Relaxed structures: Pt2Ni3B2

Films of Pt2Ni3B2 were cut with (001) or (110) faces. Each has the bulk's composition, and bare surfaces. Indices refer to the conventional cell of the ordered crystal (C2/m). The in-plane lattice was held at the bulk's, and all atoms relaxed.

Pt2Ni3B2 (C2/m), relaxed in r2SCAN+rVV10:
{"group": "C2/m", "cell": {"a": 7.998, "b": 3.017, "c": 6.508, "beta": 112.51}, "sites": [["B", "4i", 0.1517, 0.5, 0.2434], ["Ni", "2a", 0, 0, 0], ["Ni", "4i", 0.1219, 0, 0.4289], ["Pt", "4i", 0.1577, 0.5, 0.7915]]}

The (110) surface of Pt2Ni3B2 (C2/m), 8.4 Å film, relaxed in r2SCAN:
21
Lattice="4.2825 0.006 0 -1.9482 6.1167 0 0 0 20.5437" pbc="T T F"
Pt 0.915 1.385 6.631
B 2.468 5.542 6.721
Ni 3.287 2.997 7.112
Ni 1.25 4.111 7.539
Ni 3.112 0.48 7.761
B 1.968 2.158 8.27
Pt -0.867 5.271 8.505
B 1.238 5.245 9.296
Pt 0.08 2.06 9.386
Ni 2.197 3.432 9.795
Ni 2.141 0.836 10.272
Ni 0.138 4.357 10.749
B 1.097 2.543 11.248
Pt 2.255 5.729 11.158
Pt 3.202 2.518 12.038
B 0.367 5.63 12.274
Ni 1.171 1.192 12.782
Ni 1.085 3.678 13.005
Ni -0.952 4.792 13.432
B -0.133 2.246 13.822
Pt 3.368 0.287 13.912

The (110) surface of Pt2Ni3B2 (C2/m), 8.4 Å film, relaxed in PBEsol:
21
Lattice="4.2771 0 0 -1.9542 6.0421 0 0 0 20.5437" pbc="T T F"
Pt 0.953 1.319 6.674
B 2.517 5.298 6.72
Ni 3.29 3.001 7.041
Ni 1.219 3.987 7.578
Ni 3.141 0.412 7.703
B 2.051 2.107 8.283
Pt -0.872 5.235 8.547
Pt 0.067 2.027 9.325
B 1.254 5.197 9.315
Ni 2.193 3.383 9.814
Ni 2.138 0.822 10.272
Ni 0.128 4.304 10.73
B 1.067 2.49 11.229
Pt 2.254 5.659 11.219
Pt 3.193 2.452 11.997
B 0.27 5.58 12.26
Ni 1.134 1.233 12.841
Ni 1.102 3.7 12.965
Ni -0.969 4.686 13.503
B -0.196 2.389 13.824
Pt 3.322 0.326 13.87

The (110) surface of Pt2Ni3B2 (C2/m), 8.4 Å film, relaxed in r2SCAN+rVV10:
21
Lattice="4.2754 0.0039 0 -1.9479 6.081 0 0 0 20.5437" pbc="T T F"
Pt 0.934 1.355 6.655
B 2.481 5.439 6.716
Ni 3.288 2.994 7.08
Ni 1.239 4.054 7.557
Ni 3.124 0.45 7.746
B 2.011 2.137 8.28
Pt -0.867 5.25 8.523
B 1.243 5.219 9.306
Pt 0.075 2.049 9.36
Ni 2.194 3.411 9.805
Ni 2.138 0.83 10.272
Ni 0.133 4.33 10.738
B 1.084 2.522 11.238
Pt 2.252 5.692 11.184
Pt 3.195 2.491 12.021
B 0.316 5.604 12.264
Ni 1.151 1.21 12.798
Ni 1.089 3.687 12.987
Ni -0.961 4.746 13.464
B -0.154 2.301 13.828
Pt 3.341 0.304 13.889
